Relaxed structures: NaTiS2

One point defect at a time was put into NaTiS2: Ti vacancy; Na interstitial; H interstitial. The perfect cell has 28 atoms. Its lattice was held, and the atoms relaxed.

NaTiS2 (R-3m), relaxed in r2SCAN:
{"group": "R-3m", "cell": {"a": 3.533, "c": 19.962}, "sites": [["Na", "3a", 0, 0, 0], ["S", "6c", 0, 0, 0.2377], ["Ti", "3b", 0, 0, 0.5]]}

A neutral Ti vacancy in NaTiS2 (R-3m), 28-atom cell, relaxed in r2SCAN:
{"group": "R-3", "cell": {"a": 9.348, "c": 19.962}, "sites": [["Na", "3b", 0, 0, 0.5], ["Na", "18f", 0.0502, 0.8177, 0.1657], ["S", "6c", 0, 0, 0.2676], ["S", "18f", 0.0444, 0.8094, 0.4031], ["S", "18f", 0.0513, 0.8017, 0.9281], ["Ti", "18f", 0.0503, 0.7969, 0.6674]]}

A neutral Ti vacancy in NaTiS2 (R-3m), 28-atom cell, relaxed in PBEsol:
{"group": "R-3", "cell": {"a": 9.19, "c": 20.083}, "sites": [["Na", "3b", 0, 0, 0.5], ["Na", "18f", 0.0493, 0.816, 0.1664], ["S", "6c", 0, 0, 0.2681], ["S", "18f", 0.0448, 0.8104, 0.4028], ["S", "18f", 0.0505, 0.8045, 0.9287], ["Ti", "18f", 0.0497, 0.7968, 0.6675]]}

A neutral Na interstitial in NaTiS2 (R-3m), 28-atom cell, relaxed in r2SCAN:
{"group": "R3", "cell": {"a": 9.348, "c": 19.962}, "sites": [["Na", "3a", 0, 0, 0.4333], ["Na", "3a", 0, 0, 0.7836], ["Na", "9b", 0.0443, 0.8098, 0.0965], ["Na", "9b", 0.103, 0.379, 0.4261], ["S", "3a", 0, 0, 0.1922], ["S", "3a", 0, 0, 0.6604], ["S", "9b", 0.0423, 0.8103, 0.3359], ["S", "9b", 0.0517, 0.81, 0.8569], ["S", "9b", 0.145, 0.4291, 0.667], ["S", "9b", 0.145, 0.4295, 0.1942], ["Ti", "3a", 0, 0, 0.932], ["Ti", "9b", 0.0377, 0.7895, 0.5966], ["Ti", "9b", 0.1438, 0.4288, 0.9297]]}

A neutral Na interstitial in NaTiS2 (R-3m), 28-atom cell, relaxed in PBEsol:
{"group": "R3", "cell": {"a": 9.19, "c": 20.083}, "sites": [["Na", "3a", 0, 0, 0.4325], ["Na", "3a", 0, 0, 0.7817], ["Na", "9b", 0.0422, 0.8087, 0.097], ["Na", "9b", 0.1003, 0.3742, 0.4264], ["S", "3a", 0, 0, 0.1933], ["S", "3a", 0, 0, 0.6594], ["S", "9b", 0.0416, 0.8087, 0.335], ["S", "9b", 0.0532, 0.8114, 0.857], ["S", "9b", 0.1449, 0.4308, 0.6675], ["S", "9b", 0.1478, 0.4309, 0.1947], ["Ti", "3a", 0, 0, 0.9307], ["Ti", "9b", 0.0462, 0.7939, 0.5968], ["Ti", "9b", 0.1396, 0.4274, 0.9298]]}

A neutral H interstitial in NaTiS2 (R-3m), 28-atom cell, relaxed in r2SCAN:
{"group": "R3", "cell": {"a": 9.348, "c": 19.962}, "sites": [["H", "3a", 0, 0, 0.8297], ["Na", "3a", 0, 0, 0.4318], ["Na", "9b", 0.056, 0.8191, 0.0928], ["Na", "9b", 0.143, 0.4328, 0.4286], ["S", "3a", 0, 0, 0.1922], ["S", "3a", 0, 0, 0.665], ["S", "9b", 0.0488, 0.8126, 0.3353], ["S", "9b", 0.052, 0.7935, 0.8557], ["S", "9b", 0.1385, 0.4285, 0.1924], ["S", "9b", 0.1488, 0.4322, 0.6622], ["Ti", "3a", 0, 0, 0.914], ["Ti", "9b", 0.0365, 0.7978, 0.5957], ["Ti", "9b", 0.1457, 0.4275, 0.9298]]}

A neutral H interstitial in NaTiS2 (R-3m), 28-atom cell, relaxed in PBEsol:
{"group": "R3", "cell": {"a": 9.19, "c": 20.083}, "sites": [["H", "3a", 0, 0, 0.835], ["Na", "3a", 0, 0, 0.4301], ["Na", "9b", 0.0548, 0.8171, 0.0938], ["Na", "9b", 0.1429, 0.4296, 0.4272], ["S", "3a", 0, 0, 0.1928], ["S", "3a", 0, 0, 0.6634], ["S", "9b", 0.0476, 0.8113, 0.3332], ["S", "9b", 0.052, 0.7983, 0.8552], ["S", "9b", 0.1411, 0.4295, 0.1921], ["S", "9b", 0.1475, 0.4317, 0.6645], ["Ti", "3a", 0, 0, 0.9199], ["Ti", "9b", 0.0459, 0.8001, 0.5951], ["Ti", "9b", 0.1411, 0.4236, 0.9286]]}
